Relaxed structures: RuGa

One point defect at a time was put into RuGa: Ga vacancy; Ru vacancy. The perfect cell has 32 atoms. Its lattice was held, and the atoms relaxed.

A neutral Ga vacancy in RuGa (Pm-3m), 32-atom cell, relaxed in r2SCAN (VASP):
{"group": "Fm-3m", "cell": {"a": 12.001}, "sites": [["Ga", "4b", 0, 0, 0.5], ["Ga", "8c", 0.25, 0.25, 0.25], ["Ga", "24d", 0, 0.25, 0.25], ["Ga", "24e", 0, 0, 0.2456], ["Ru", "32f", 0.1244, 0.1244, 0.3756], ["Ru", "32f", 0.1251, 0.1251, 0.1251]]}

A neutral Ga vacancy in RuGa (Pm-3m), 32-atom cell, relaxed in PBE (GPAW):
{"group": "Fm-3m", "cell": {"a": 12.112}, "sites": [["Ga", "4b", 0, 0, 0.5], ["Ga", "8c", 0.25, 0.25, 0.25], ["Ga", "24d", 0, 0.25, 0.25], ["Ga", "24e", 0, 0, 0.2451], ["Ru", "32f", 0.1243, 0.1243, 0.3757], ["Ru", "32f", 0.1253, 0.1253, 0.1253]]}

A neutral Ru vacancy in RuGa (Pm-3m), 32-atom cell, relaxed in r2SCAN (VASP):
{"group": "Fm-3m", "cell": {"a": 12.001}, "sites": [["Ga", "32f", 0.1244, 0.1244, 0.3756], ["Ga", "32f", 0.1253, 0.1253, 0.1253], ["Ru", "4a", 0, 0, 0], ["Ru", "8c", 0.25, 0.25, 0.25], ["Ru", "24d", 0, 0.25, 0.25], ["Ru", "24e", 0, 0, 0.2514]]}

A neutral Ru vacancy in RuGa (Pm-3m), 32-atom cell, relaxed in PBE (GPAW):
{"group": "Fm-3m", "cell": {"a": 12.112}, "sites": [["Ga", "32f", 0.1242, 0.1242, 0.3758], ["Ga", "32f", 0.1253, 0.1253, 0.1253], ["Ru", "4a", 0, 0, 0], ["Ru", "8c", 0.25, 0.25, 0.25], ["Ru", "24d", 0, 0.25, 0.25], ["Ru", "24e", 0, 0, 0.251]]}
